Tetragonal TiRhPtAu from first principles

The starting structure is a calculated one from the Alexandria database (agm005181262).

Method
The geometry is from r2SCAN (our DFT code, 500 eV cutoff) under symmetry constraints. Single-point runs followed with the hybrid HSE06 (our DFT code). Values from PBEsol (our DFT code) and the machine-learned potential PET-MAD-S 1.6 follow a separate relaxation.

Computing times, on virtual CPUs of a shared AMD EPYC server
Method | k-points | One run
r2SCAN (our DFT code) | 13×13×13 | 78 s on 1 CPU
r2SCAN (VASP) | 13×13×13 | not given
PBEsol (our DFT code) | 13×13×13 | 58 s on 1 CPU
r2SCAN+SOC (our DFT code) | 13×13×13 | 1.7 min on 2 CPUs
HSE06 (our DFT code) | 12×12×12 | 57 s on 12 CPUs
PET-MAD-S 1.6 | n/a | under 1 s on 1 CPU
One run is the wall time to compute the 4-atom cell from scratch, at fixed geometry with those k-points, plus any analysis of its bands, orbitals and charges, which differs between methods.

The Fermi velocity is from interpolated bands, which at times puts it 10 to 20% too low. HSE06 tends to make a metal's bands too wide and its moments too large, so a GGA is often nearer to measurement. The density of states is a broadened average over interpolated bands, and can be 20% or more from the value at the Fermi level itself.

Properties
Property | r2SCAN | HSE06 | PBEsol | PET-MAD-S 1.6
Formation energy (eV/atom) | −0.650 | n/a | −0.621 | −0.651
Volume per atom (Å³) | 15.26 | n/a | 14.97 | 15.32
Bulk modulus (GPa) | n/a | n/a | 233 | 195
Density of states at E_F (states/eV per atom) | 0.47 | 0.35 | 0.53 | n/a
Shear modulus (GPa) | n/a | n/a | 89 | 78
Debye temperature from elasticity (K) | n/a | n/a | 330 | 309
Highest phonon at Γ (cm⁻¹) | n/a | n/a | 214 | 207
Mean Fermi velocity (10⁵ m/s) | 4.6 | 5.9 | 4.1 | n/a

It has no band gap in r2SCAN. It has none in HSE06 either.

Stability
At 0 K, PBEsol finds no imaginary vibration at the zone centre.

Structure
Tetragonal, I-4m2 (No. 119), with a = 3.995 Å, c = 7.649 Å
Ti 2a (0, 0, 0)
Rh 2c (0, 1/2, 1/4)
Pt 2d (1/2, 0, 1/4)
Au 2b (0, 0, 1/2)